Relaxed structures: In5P4Sb

In In5P4Sb, every In atom was replaced by Al or Ga. Each began in the structure of In5P4Sb, and the atoms and the lattice relaxed within its symmetry.

In5P4Sb (I-4), relaxed in r2SCAN+D4:
{"group": "I-4", "cell": {"a": 9.497, "c": 6.015}, "sites": [["In", "2d", 0, 0.5, 0.75], ["In", "8g", 0.1069, 0.7886, 0.228], ["P", "8g", 0.0997, 0.3053, 0.0011], ["Sb", "2b", 0, 0, 0.5]]}

Al5P4Sb (I-4), relaxed in r2SCAN:
{"group": "I-4", "cell": {"a": 8.865, "c": 5.614}, "sites": [["Al", "2d", 0, 0.5, 0.75], ["Al", "8g", 0.1076, 0.7865, 0.2265], ["P", "8g", 0.0995, 0.3055, 0.0006], ["Sb", "2b", 0, 0, 0.5]]}

Al5P4Sb (I-4), relaxed in r2SCAN+D4:
{"group": "I-4", "cell": {"a": 8.837, "c": 5.596}, "sites": [["Al", "2d", 0, 0.5, 0.75], ["Al", "8g", 0.1077, 0.7865, 0.2264], ["P", "8g", 0.0995, 0.3056, 0.0006], ["Sb", "2b", 0, 0, 0.5]]}

Ga5P4Sb (I-4), relaxed in r2SCAN:
{"group": "I-4", "cell": {"a": 8.82, "c": 5.584}, "sites": [["Ga", "2d", 0, 0.5, 0.75], ["Ga", "8g", 0.1074, 0.7871, 0.2266], ["P", "8g", 0.0997, 0.3053, 0.0014], ["Sb", "2b", 0, 0, 0.5]]}

Ga5P4Sb (I-4), relaxed in r2SCAN+D4:
{"group": "I-4", "cell": {"a": 8.784, "c": 5.562}, "sites": [["Ga", "2d", 0, 0.5, 0.75], ["Ga", "8g", 0.1074, 0.7871, 0.2264], ["P", "8g", 0.0998, 0.3054, 0.0014], ["Sb", "2b", 0, 0, 0.5]]}

Ga5P4Sb (I-4), held on the lattice of In5P4Sb, relaxed in r2SCAN:
{"group": "I-4", "cell": {"a": 9.53, "c": 6.036}, "sites": [["Ga", "2d", 0, 0.5, 0.75], ["Ga", "8g", 0.1052, 0.7874, 0.2308], ["P", "8g", 0.0994, 0.304, 0.0024], ["Sb", "2b", 0, 0, 0.5]]}

Ga5P4Sb (I-4), held on the lattice of In5P4Sb, relaxed in r2SCAN+D4:
{"group": "I-4", "cell": {"a": 9.497, "c": 6.015}, "sites": [["Ga", "2d", 0, 0.5, 0.75], ["Ga", "8g", 0.1053, 0.7874, 0.2306], ["P", "8g", 0.0994, 0.304, 0.0024], ["Sb", "2b", 0, 0, 0.5]]}
